Relaxed structures: C8H6N2S6

Hydrostatic pressure was applied to C8H6N2S6. The atoms and the lattice relaxed at each pressure.

C8H6N2S6 (P21/c), relaxed in r2SCAN+D3(BJ)-ATM:
{"group": "P2_1/c", "cell": {"a": 4.06, "b": 9.964, "c": 14.833, "beta": 95.43}, "sites": [["C", "4e", 0.2349, 0.1443, 0.1701], ["C", "4e", 0.349, 0.12, 0.6289], ["C", "4e", 0.451, 0.0395, 0.0343], ["C", "4e", 0.4764, 0.1846, 0.0365], ["H", "4e", 0.2109, 0.0707, 0.5717], ["H", "4e", 0.2333, 0.1026, 0.6909], ["H", "4e", 0.3988, 0.5813, 0.8644], ["N", "4e", 0.353, 0.2363, 0.1125], ["S", "4e", 0.0692, 0.1747, 0.2647], ["S", "4e", 0.2803, 0.5198, 0.6299], ["S", "4e", 0.3701, 0.7221, 0.0413]]}

C8H6N2S6 (P21/c), relaxed in HSE06+D3(BJ):
{"group": "P2_1/c", "cell": {"a": 4.038, "b": 9.899, "c": 14.79, "beta": 95.4}, "sites": [["C", "4e", 0.2384, 0.1441, 0.1705], ["C", "4e", 0.3479, 0.1196, 0.6291], ["C", "4e", 0.4514, 0.0392, 0.0345], ["C", "4e", 0.4756, 0.1852, 0.0366], ["H", "4e", 0.2098, 0.07, 0.5717], ["H", "4e", 0.2299, 0.1022, 0.6911], ["H", "4e", 0.3996, 0.5799, 0.8636], ["N", "4e", 0.3537, 0.2366, 0.1127], ["S", "4e", 0.0751, 0.1744, 0.2654], ["S", "4e", 0.2833, 0.5204, 0.6305], ["S", "4e", 0.3732, 0.7214, 0.0415]]}

C8H6N2S6 (P21/c), at 0.5 GPa, relaxed in r2SCAN+D3(BJ):
{"group": "P2_1/c", "cell": {"a": 3.913, "b": 9.84, "c": 14.796, "beta": 95.52}, "sites": [["C", "4e", 0.2331, 0.1435, 0.1722], ["C", "4e", 0.3344, 0.1172, 0.6299], ["C", "4e", 0.4505, 0.0395, 0.0348], ["C", "4e", 0.4684, 0.1864, 0.0365], ["H", "4e", 0.182, 0.0685, 0.5735], ["H", "4e", 0.2212, 0.1007, 0.6931], ["H", "4e", 0.4068, 0.5754, 0.8655], ["N", "4e", 0.345, 0.2376, 0.1135], ["S", "4e", 0.0664, 0.1737, 0.2677], ["S", "4e", 0.2875, 0.5222, 0.6321], ["S", "4e", 0.386, 0.7176, 0.0427]]}

C8H6N2S6 (P21/c), at 0.5 GPa, relaxed in rVV10:
{"group": "P2_1/c", "cell": {"a": 3.911, "b": 9.863, "c": 14.751, "beta": 95.72}, "sites": [["C", "4e", 0.2364, 0.1459, 0.1741], ["C", "4e", 0.3368, 0.1138, 0.6299], ["C", "4e", 0.4519, 0.0403, 0.035], ["C", "4e", 0.4712, 0.1873, 0.0366], ["H", "4e", 0.1857, 0.0658, 0.572], ["H", "4e", 0.2193, 0.096, 0.693], ["H", "4e", 0.4024, 0.5716, 0.8645], ["N", "4e", 0.3483, 0.2398, 0.1143], ["S", "4e", 0.0709, 0.1772, 0.271], ["S", "4e", 0.2886, 0.5215, 0.6338], ["S", "4e", 0.3817, 0.7166, 0.0439]]}

C8H6N2S6 (P21/c), at 0.5 GPa, relaxed in r2SCAN+D3(BJ)-ATM:
{"group": "P2_1/c", "cell": {"a": 3.942, "b": 9.863, "c": 14.808, "beta": 95.5}, "sites": [["C", "4e", 0.233, 0.1431, 0.1719], ["C", "4e", 0.3364, 0.1181, 0.6301], ["C", "4e", 0.4504, 0.0394, 0.0347], ["C", "4e", 0.4694, 0.186, 0.0367], ["H", "4e", 0.1855, 0.0692, 0.5738], ["H", "4e", 0.2239, 0.1018, 0.6933], ["H", "4e", 0.4062, 0.5768, 0.8652], ["N", "4e", 0.346, 0.237, 0.1135], ["S", "4e", 0.0665, 0.173, 0.2672], ["S", "4e", 0.286, 0.5222, 0.6315], ["S", "4e", 0.384, 0.7183, 0.0422]]}

C8H6N2S6 (P21/c), at 0.5 GPa, relaxed in HSE06+D3(BJ):
{"group": "P2_1/c", "cell": {"a": 3.913, "b": 9.804, "c": 14.784, "beta": 95.43}, "sites": [["C", "4e", 0.2358, 0.1429, 0.172], ["C", "4e", 0.3328, 0.1179, 0.6298], ["C", "4e", 0.4507, 0.039, 0.0348], ["C", "4e", 0.4675, 0.1866, 0.0365], ["H", "4e", 0.1809, 0.069, 0.5734], ["H", "4e", 0.2181, 0.1015, 0.6929], ["H", "4e", 0.4094, 0.5752, 0.8651], ["N", "4e", 0.3453, 0.2372, 0.1134], ["S", "4e", 0.0712, 0.1728, 0.2675], ["S", "4e", 0.2895, 0.5227, 0.6321], ["S", "4e", 0.3886, 0.7178, 0.0427]]}

C8H6N2S6 (P21/c), at 1 GPa, relaxed in r2SCAN+D3(BJ):
{"group": "P2_1/c", "cell": {"a": 3.844, "b": 9.771, "c": 14.731, "beta": 95.73}, "sites": [["C", "4e", 0.2311, 0.1433, 0.1733], ["C", "4e", 0.3241, 0.1155, 0.6302], ["C", "4e", 0.4501, 0.0396, 0.035], ["C", "4e", 0.4638, 0.1874, 0.0365], ["H", "4e", 0.1665, 0.0674, 0.5735], ["H", "4e", 0.2091, 0.0995, 0.6936], ["H", "4e", 0.4139, 0.572, 0.8651], ["N", "4e", 0.3396, 0.2384, 0.1139], ["S", "4e", 0.0634, 0.1736, 0.2693], ["S", "4e", 0.2911, 0.5234, 0.6333], ["S", "4e", 0.3947, 0.7153, 0.0436]]}

C8H6N2S6 (P21/c), at 1 GPa, relaxed in rVV10:
{"group": "P2_1/c", "cell": {"a": 3.849, "b": 9.803, "c": 14.713, "beta": 95.95}, "sites": [["C", "4e", 0.2308, 0.146, 0.1742], ["C", "4e", 0.3199, 0.1122, 0.6287], ["C", "4e", 0.4505, 0.0404, 0.035], ["C", "4e", 0.4626, 0.1882, 0.0358], ["H", "4e", 0.1562, 0.0657, 0.5715], ["H", "4e", 0.2083, 0.0947, 0.6929], ["H", "4e", 0.4183, 0.5674, 0.8681], ["N", "4e", 0.3382, 0.2407, 0.1136], ["S", "4e", 0.0626, 0.1777, 0.271], ["S", "4e", 0.292, 0.5223, 0.6347], ["S", "4e", 0.397, 0.7145, 0.0458]]}

C8H6N2S6 (P21/c), at 1 GPa, relaxed in r2SCAN+D3(BJ)-ATM:
{"group": "P2_1/c", "cell": {"a": 3.865, "b": 9.791, "c": 14.754, "beta": 95.68}, "sites": [["C", "4e", 0.2312, 0.143, 0.1729], ["C", "4e", 0.3261, 0.1162, 0.6303], ["C", "4e", 0.4501, 0.0395, 0.0349], ["C", "4e", 0.4645, 0.187, 0.0365], ["H", "4e", 0.1692, 0.068, 0.5738], ["H", "4e", 0.2125, 0.1003, 0.6938], ["H", "4e", 0.413, 0.5731, 0.8653], ["N", "4e", 0.3405, 0.2379, 0.1138], ["S", "4e", 0.064, 0.173, 0.2688], ["S", "4e", 0.29, 0.5234, 0.6328], ["S", "4e", 0.3933, 0.716, 0.0432]]}

C8H6N2S6 (P21/c), at 1 GPa, relaxed in HSE06+D3(BJ):
{"group": "P2_1/c", "cell": {"a": 3.844, "b": 9.737, "c": 14.696, "beta": 95.66}, "sites": [["C", "4e", 0.234, 0.1428, 0.1732], ["C", "4e", 0.3238, 0.1161, 0.6303], ["C", "4e", 0.4504, 0.0391, 0.0351], ["C", "4e", 0.4637, 0.1876, 0.0366], ["H", "4e", 0.1667, 0.0678, 0.5734], ["H", "4e", 0.2073, 0.1001, 0.6936], ["H", "4e", 0.4153, 0.5718, 0.8646], ["N", "4e", 0.3407, 0.2381, 0.1139], ["S", "4e", 0.0682, 0.173, 0.2694], ["S", "4e", 0.2925, 0.5237, 0.6334], ["S", "4e", 0.3957, 0.7156, 0.0435]]}

C8H6N2S6 (P21/c), at 1.5 GPa, relaxed in r2SCAN+D3(BJ):
{"group": "P2_1/c", "cell": {"a": 3.786, "b": 9.712, "c": 14.691, "beta": 95.9}, "sites": [["C", "4e", 0.2303, 0.1435, 0.174], ["C", "4e", 0.3184, 0.1138, 0.6303], ["C", "4e", 0.45, 0.0397, 0.0352], ["C", "4e", 0.4609, 0.1883, 0.0364], ["H", "4e", 0.1555, 0.0661, 0.5736], ["H", "4e", 0.2037, 0.0979, 0.6942], ["H", "4e", 0.4167, 0.5691, 0.8654], ["N", "4e", 0.3366, 0.2394, 0.1142], ["S", "4e", 0.0617, 0.1742, 0.2703], ["S", "4e", 0.294, 0.5241, 0.6341], ["S", "4e", 0.4005, 0.7135, 0.0443]]}

C8H6N2S6 (P21/c), at 1.5 GPa, relaxed in rVV10:
{"group": "P2_1/c", "cell": {"a": 3.794, "b": 9.753, "c": 14.685, "beta": 96.0}, "sites": [["C", "4e", 0.2331, 0.1456, 0.1754], ["C", "4e", 0.3225, 0.1112, 0.6303], ["C", "4e", 0.4512, 0.0403, 0.0353], ["C", "4e", 0.4643, 0.1888, 0.0365], ["H", "4e", 0.1589, 0.064, 0.5727], ["H", "4e", 0.2069, 0.0941, 0.6943], ["H", "4e", 0.4115, 0.5663, 0.8655], ["N", "4e", 0.3405, 0.2411, 0.1148], ["S", "4e", 0.065, 0.1774, 0.2728], ["S", "4e", 0.2938, 0.5233, 0.6354], ["S", "4e", 0.3947, 0.713, 0.0451]]}

C8H6N2S6 (P21/c), at 1.5 GPa, relaxed in r2SCAN+D3(BJ)-ATM:
{"group": "P2_1/c", "cell": {"a": 3.805, "b": 9.73, "c": 14.711, "beta": 95.84}, "sites": [["C", "4e", 0.2299, 0.1431, 0.1737], ["C", "4e", 0.319, 0.1145, 0.6304], ["C", "4e", 0.4498, 0.0396, 0.0351], ["C", "4e", 0.461, 0.188, 0.0364], ["H", "4e", 0.1566, 0.0667, 0.5739], ["H", "4e", 0.2054, 0.0988, 0.6942], ["H", "4e", 0.4172, 0.5701, 0.8656], ["N", "4e", 0.3366, 0.2389, 0.1141], ["S", "4e", 0.0617, 0.1735, 0.2699], ["S", "4e", 0.2929, 0.5241, 0.6337], ["S", "4e", 0.4, 0.7141, 0.044]]}

C8H6N2S6 (P21/c), at 1.5 GPa, relaxed in HSE06+D3(BJ):
{"group": "P2_1/c", "cell": {"a": 3.784, "b": 9.675, "c": 14.646, "beta": 95.85}, "sites": [["C", "4e", 0.2322, 0.1432, 0.1739], ["C", "4e", 0.3169, 0.1142, 0.6302], ["C", "4e", 0.45, 0.0392, 0.0352], ["C", "4e", 0.4601, 0.1885, 0.0363], ["H", "4e", 0.153, 0.0664, 0.5734], ["H", "4e", 0.2022, 0.0983, 0.6942], ["H", "4e", 0.4192, 0.5686, 0.8656], ["N", "4e", 0.3366, 0.2393, 0.114], ["S", "4e", 0.0652, 0.1739, 0.2703], ["S", "4e", 0.295, 0.5243, 0.6343], ["S", "4e", 0.4023, 0.7138, 0.0444]]}
